Relaxed structures: Mg2MnGaN4

Films of Mg2MnGaN4 were cut with (010) or (110) faces. Each has the bulk's composition, and bare surfaces. Indices refer to the conventional cell of the ordered crystal (Pmn21). The in-plane lattice was held at the bulk's, and all atoms relaxed.

The (010) surface of Mg2MnGaN4 (Pmn21), 11.4 Å film, spin-polarized, relaxed in HSE06:
32
Lattice="5.1335 0 0 0 6.3604 0 0 0 22.4123" pbc="T T F"
N 2.099 1.681 6.543
N 2.099 4.679 6.543
Mg 0.088 1.606 6.725
Mg 0.088 4.754 6.725
Ga 2.586 0 7.423
Mn 2.567 3.18 7.356
N 4.346 3.18 7.501
N 4.513 0 7.669
N 1.945 3.18 9.04
N 1.755 0 9.216
Mn 0.026 0 9.346
Ga 0.013 3.18 9.26
N 4.645 1.5 10.18
Mg 2.544 1.608 10.197
Mg 2.544 4.752 10.197
N 4.645 4.86 10.18
Mg 5.11 1.572 12.216
N 2.078 1.68 12.232
N 2.078 4.68 12.232
Mg 5.11 4.788 12.216
Mn 2.593 3.18 13.066
Ga 2.58 0 13.153
N 4.322 3.18 13.196
N 4.512 0 13.372
N 1.947 3.18 14.744
N 1.78 0 14.911
Ga 0.019 3.18 14.989
Mn 0 0 15.056
Mg 2.655 1.574 15.688
Mg 2.655 4.786 15.688
N 4.665 1.499 15.869
N 4.665 4.861 15.869

The (010) surface of Mg2MnGaN4 (Pmn21), 11.4 Å film, spin-polarized, relaxed in PBEsol:
32
Lattice="5.1381 0 0 0 6.3746 0 0 0 22.4123" pbc="T T F"
N 2.112 1.686 6.536
N 2.112 4.689 6.536
Mg 0.094 1.608 6.736
Mg 0.094 4.766 6.736
Ga 2.594 0 7.406
Mn 2.566 3.187 7.353
N 4.343 3.187 7.514
N 4.513 0 7.679
N 1.939 3.187 9.033
N 1.752 0 9.197
Ga 0.006 3.187 9.277
Mn 0.021 0 9.36
N 4.649 1.509 10.189
Mg 2.545 1.608 10.189
Mg 2.545 4.767 10.189
N 4.649 4.866 10.189
Mg 5.114 1.579 12.224
N 2.08 1.679 12.223
N 2.08 4.696 12.223
Mg 5.114 4.795 12.224
Ga 2.575 0 13.135
Mn 2.59 3.187 13.053
N 4.321 3.187 13.215
N 4.508 0 13.379
N 1.944 3.187 14.733
N 1.774 0 14.898
Ga 0.025 3.187 15.006
Mn 5.135 0 15.059
Mg 2.663 1.579 15.676
Mg 2.663 4.796 15.676
N 4.681 1.501 15.876
N 4.681 4.873 15.876

The (010) surface of Mg2MnGaN4 (Pmn21), 11.4 Å film, spin-polarized, relaxed in r2SCAN:
32
Lattice="5.1398 0 0 0 6.3701 0 0 0 22.4123" pbc="T T F"
N 2.1 1.677 6.536
N 2.1 4.693 6.536
Mg 0.085 1.606 6.713
Mg 0.085 4.764 6.713
Ga 2.589 0 7.414
Mn 2.57 3.185 7.354
N 4.357 3.185 7.5
N 4.516 0 7.661
N 1.946 3.185 9.044
N 1.765 0 9.211
Mn 0.026 0 9.346
Ga 0.014 3.185 9.263
N 4.649 1.509 10.183
Mg 2.548 1.609 10.196
Mg 2.548 4.762 10.196
N 4.649 4.861 10.183
Mg 5.118 1.576 12.216
N 2.079 1.676 12.229
N 2.079 4.694 12.229
Mg 5.118 4.794 12.216
Ga 2.583 0 13.15
Mn 2.596 3.185 13.067
N 4.335 3.185 13.202
N 4.516 0 13.368
N 1.946 3.185 14.751
N 1.788 0 14.912
Ga 0.019 3.185 14.998
Mn 0 0 15.058
Mg 2.655 1.579 15.7
Mg 2.655 4.791 15.7
N 4.67 1.508 15.877
N 4.67 4.862 15.877

The (110) surface of Mg2MnGaN4 (Pmn21), 8.5 Å film, spin-polarized, relaxed in HSE06:
32
Lattice="8.538 0 0 0 5.1335 0 0 0 20.6803" pbc="T T F"
N 1.456 4.504 6.566
Mg 8.159 0.082 6.912
N 7.884 2.088 6.932
Ga 1.143 2.709 6.887
Mg 4.327 2.595 7.576
N 4.15 4.614 7.641
N 2.515 1.788 7.732
Mn 2.566 5.104 7.825
Mn 7.377 2.587 8.561
N 7.443 4.357 8.583
N 5.706 2.083 8.968
Mg 5.61 5.13 8.983
N 1.925 4.639 9.501
Mg 1.986 2.52 9.647
N 8.512 1.965 9.75
Ga 0.098 0.003 9.896
Ga 5.106 2.57 10.784
N 5.23 4.531 10.93
Mg 3.219 5.086 11.033
N 3.279 2.073 11.179
Mg 8.133 2.563 11.697
N 8.036 4.65 11.713
Mn 6.366 0.02 12.119
N 6.3 1.79 12.098
Mn 2.639 2.538 12.855
N 2.69 4.355 12.948
N 1.054 2.047 13.04
Mg 0.877 0.028 13.104
N 5.858 4.654 13.749
Ga 4.061 0.142 13.794
Mg 5.583 2.648 13.768
N 3.748 1.938 14.114

The (110) surface of Mg2MnGaN4 (Pmn21), 8.5 Å film, spin-polarized, relaxed in PBEsol:
32
Lattice="8.5475 0 0 0 5.1381 0 0 0 20.6803" pbc="T T F"
N 1.471 4.519 6.573
Mg 8.17 0.09 6.911
N 7.882 2.101 6.912
Ga 1.14 2.711 6.867
Mg 4.339 2.59 7.562
N 4.163 4.614 7.649
N 2.516 1.78 7.714
Mn 2.57 5.108 7.837
Mn 7.383 2.589 8.551
N 7.46 4.361 8.589
N 5.71 2.085 8.97
Mg 5.624 5.133 8.994
N 1.932 4.643 9.508
Mg 1.987 2.519 9.632
N 8.526 1.963 9.74
Ga 0.106 0.005 9.902
Ga 5.104 2.574 10.778
N 5.232 4.532 10.94
Mg 3.223 5.088 11.049
N 3.278 2.074 11.172
Mg 8.134 2.564 11.686
N 8.047 4.654 11.71
Mn 6.375 0.02 12.129
N 6.297 1.792 12.091
Mn 2.641 2.538 12.844
N 1.047 2.045 13.031
N 2.694 4.349 12.967
Mg 0.871 0.021 13.118
Ga 4.07 0.142 13.814
Mg 5.588 2.659 13.769
N 5.875 4.67 13.768
N 3.739 1.95 14.108

The (110) surface of Mg2MnGaN4 (Pmn21), 8.5 Å film, spin-polarized, relaxed in r2SCAN:
32
Lattice="8.5498 0 0 0 5.1398 0 0 0 20.6803" pbc="T T F"
N 1.453 4.51 6.564
Mg 8.16 0.077 6.899
N 7.896 2.089 6.919
Ga 1.144 2.708 6.87
Mg 4.342 2.595 7.56
N 4.166 4.615 7.637
N 2.52 1.794 7.724
Mn 2.568 5.111 7.825
Mn 7.388 2.593 8.559
N 7.457 4.37 8.586
N 5.71 2.084 8.969
Mg 5.618 5.136 8.982
N 1.93 4.645 9.507
Mg 1.988 2.525 9.639
N 8.531 1.966 9.754
Ga 0.103 0.008 9.9
Ga 5.109 2.578 10.781
N 5.23 4.536 10.926
Mg 3.223 5.095 11.042
N 3.281 2.075 11.173
Mg 8.143 2.566 11.698
N 8.051 4.654 11.711
Mn 6.373 0.023 12.121
N 6.304 1.8 12.094
Mn 2.644 2.541 12.856
N 1.045 2.045 13.043
N 2.691 4.364 12.957
Mg 0.869 0.025 13.12
Ga 4.067 0.138 13.81
Mg 5.601 2.647 13.781
N 5.865 4.659 13.762
N 3.758 1.94 14.116
